Relaxed structures: Mn2CoB2

In Mn2CoB2, one Co atom in 6 was replaced by Al, Ni or Pd. All runs used one cell of 30 atoms, in which the atoms and the lattice relaxed.

Mn2CoB2 (started in Cmmm), spin-polarized, relaxed in HSE06:
{"group": "C2/m", "cell": {"a": 2.96, "b": 10.708, "c": 3.063, "beta": 90.04}, "sites": [["B", "4h", 0, 0.2934, 0.5], ["Co", "2d", 0, 0.5, 0.5], ["Mn", "4g", 0, 0.133, 0]]}

Al substituting for Co in Mn2CoB2 (Cmmm), 1 in 6, spin-polarized, relaxed in r2SCAN:
{"group": "C2/m", "cell": {"a": 8.804, "b": 10.658, "c": 6.643, "beta": 116.2}, "sites": [["Al", "2d", 0, 0.5, 0.5], ["B", "4g", 0, 0.2038, 0], ["B", "4h", 0, 0.2899, 0.5], ["B", "8j", 0.1663, 0.2954, 0.9988], ["B", "8j", 0.1669, 0.2032, 0.5], ["Co", "2a", 0, 0, 0], ["Co", "4i", 0.1642, 0.5, 0.9948], ["Co", "4i", 0.1708, 0, 0.5], ["Mn", "8j", 0.0839, 0.1353, 0.7504], ["Mn", "8j", 0.0842, 0.3592, 0.248], ["Mn", "8j", 0.2481, 0.1405, 0.248]]}

Al substituting for Co in Mn2CoB2 (Cmmm), 1 in 6, spin-polarized, relaxed in PBEsol:
{"group": "C2/m", "cell": {"a": 8.705, "b": 10.518, "c": 6.377, "beta": 117.07}, "sites": [["Al", "2d", 0, 0.5, 0.5], ["B", "4g", 0, 0.201, 0], ["B", "4h", 0, 0.2914, 0.5], ["B", "8j", 0.1668, 0.2981, 0.0005], ["B", "8j", 0.1679, 0.2006, 0.5003], ["Co", "2a", 0, 0, 0], ["Co", "4i", 0.1664, 0.5, 0.0037], ["Co", "4i", 0.1669, 0, 0.5013], ["Mn", "8j", 0.0824, 0.3553, 0.2496], ["Mn", "8j", 0.0836, 0.1415, 0.7516], ["Mn", "8j", 0.2494, 0.3561, 0.7497]]}

Al substituting for Co in Mn2CoB2 (Cmmm), 1 in 6, spin-polarized, relaxed in HSE06:
{"group": "C2/m", "cell": {"a": 8.884, "b": 10.805, "c": 6.842, "beta": 115.66}, "sites": [["Al", "2d", 0, 0.5, 0.5], ["B", "4g", 0, 0.2065, 0], ["B", "4h", 0, 0.2878, 0.5], ["B", "8j", 0.167, 0.2931, 0.0003], ["B", "8j", 0.1678, 0.2059, 0.5002], ["Co", "2a", 0, 0, 0], ["Co", "4i", 0.1642, 0.5, 0.9956], ["Co", "4i", 0.1722, 0, 0.5005], ["Mn", "8j", 0.0835, 0.3628, 0.2464], ["Mn", "8j", 0.0837, 0.132, 0.7503], ["Mn", "8j", 0.2478, 0.137, 0.2468]]}

Ni substituting for Co in Mn2CoB2 (Cmmm), 1 in 6, spin-polarized, relaxed in r2SCAN:
{"group": "C2/m", "cell": {"a": 8.808, "b": 10.558, "c": 6.637, "beta": 116.25}, "sites": [["B", "4g", 0, 0.2042, 0], ["B", "4h", 0, 0.2969, 0.5], ["B", "8j", 0.1663, 0.2049, 0.5], ["B", "8j", 0.1665, 0.2957, 0.999], ["Co", "2a", 0, 0, 0], ["Co", "4i", 0.1662, 0.5, 0.9981], ["Co", "4i", 0.1676, 0, 0.5001], ["Mn", "8j", 0.0834, 0.137, 0.75], ["Mn", "8j", 0.0842, 0.362, 0.2484], ["Mn", "8j", 0.2483, 0.1382, 0.2487], ["Ni", "2d", 0, 0.5, 0.5]]}

Ni substituting for Co in Mn2CoB2 (Cmmm), 1 in 6, spin-polarized, relaxed in PBEsol:
{"group": "C2/m", "cell": {"a": 8.72, "b": 10.396, "c": 6.401, "beta": 117.01}, "sites": [["B", "4g", 0, 0.2019, 0], ["B", "4h", 0, 0.2989, 0.5], ["B", "8j", 0.1662, 0.2023, 0.4998], ["B", "8j", 0.1665, 0.2982, 0.9995], ["Co", "2a", 0, 0, 0], ["Co", "4i", 0.1662, 0.5, 0.9967], ["Co", "4i", 0.1664, 0, 0.4999], ["Mn", "8j", 0.0833, 0.142, 0.7495], ["Mn", "8j", 0.0842, 0.358, 0.2493], ["Mn", "8j", 0.2488, 0.1425, 0.2493], ["Ni", "2d", 0, 0.5, 0.5]]}

Ni substituting for Co in Mn2CoB2 (Cmmm), 1 in 6, spin-polarized, relaxed in HSE06:
{"group": "C2/m", "cell": {"a": 8.894, "b": 10.723, "c": 6.849, "beta": 115.7}, "sites": [["B", "4g", 0, 0.2066, 0], ["B", "4h", 0, 0.2933, 0.5], ["B", "8j", 0.1666, 0.2077, 0.5001], ["B", "8j", 0.1666, 0.293, 0.9995], ["Co", "2a", 0, 0, 0], ["Co", "4i", 0.1661, 0.5, 0.9992], ["Co", "4i", 0.1672, 0, 0.5], ["Mn", "8j", 0.0835, 0.133, 0.7502], ["Mn", "8j", 0.0837, 0.3663, 0.2484], ["Mn", "8j", 0.2487, 0.1336, 0.2486], ["Ni", "2d", 0, 0.5, 0.5]]}

Pd substituting for Co in Mn2CoB2 (Cmmm), 1 in 6, spin-polarized, relaxed in r2SCAN:
{"group": "C2/m", "cell": {"a": 8.835, "b": 10.647, "c": 6.672, "beta": 116.19}, "sites": [["B", "4g", 0, 0.2039, 0], ["B", "4h", 0, 0.2923, 0.5], ["B", "8j", 0.1665, 0.2956, 0.9977], ["B", "8j", 0.1668, 0.2043, 0.5], ["Co", "2a", 0, 0, 0], ["Co", "4i", 0.1656, 0.5, 0.9978], ["Co", "4i", 0.1683, 0, 0.5005], ["Mn", "8j", 0.0837, 0.1363, 0.7505], ["Mn", "8j", 0.0853, 0.3592, 0.2443], ["Mn", "8j", 0.2447, 0.1407, 0.2451], ["Pd", "2d", 0, 0.5, 0.5]]}

Pd substituting for Co in Mn2CoB2 (Cmmm), 1 in 6, spin-polarized, relaxed in PBEsol:
{"group": "C2/m", "cell": {"a": 8.735, "b": 10.529, "c": 6.431, "beta": 116.92}, "sites": [["B", "4g", 0, 0.2012, 0], ["B", "4h", 0, 0.2925, 0.5], ["B", "8j", 0.1663, 0.2979, 0.9978], ["B", "8j", 0.1669, 0.2012, 0.4998], ["Co", "2a", 0, 0, 0], ["Co", "4i", 0.1654, 0.5, 0.9963], ["Co", "4i", 0.1679, 0, 0.4994], ["Mn", "8j", 0.0836, 0.1405, 0.7496], ["Mn", "8j", 0.0851, 0.3542, 0.2456], ["Mn", "8j", 0.2458, 0.1461, 0.2456], ["Pd", "2d", 0, 0.5, 0.5]]}

Pd substituting for Co in Mn2CoB2 (Cmmm), 1 in 6, spin-polarized, relaxed in HSE06:
{"group": "C2/m", "cell": {"a": 8.94, "b": 10.806, "c": 6.89, "beta": 115.64}, "sites": [["B", "4g", 0, 0.2064, 0], ["B", "4h", 0, 0.2907, 0.5], ["B", "8j", 0.1666, 0.2087, 0.5001], ["B", "8j", 0.1667, 0.293, 0.9985], ["Co", "2a", 0, 0, 0], ["Co", "4i", 0.1664, 0.5, 0.9983], ["Co", "4i", 0.1669, 0, 0.5], ["Mn", "8j", 0.0836, 0.1323, 0.7508], ["Mn", "8j", 0.0853, 0.3645, 0.244], ["Mn", "8j", 0.2443, 0.1353, 0.2449], ["Pd", "2d", 0, 0.5, 0.5]]}
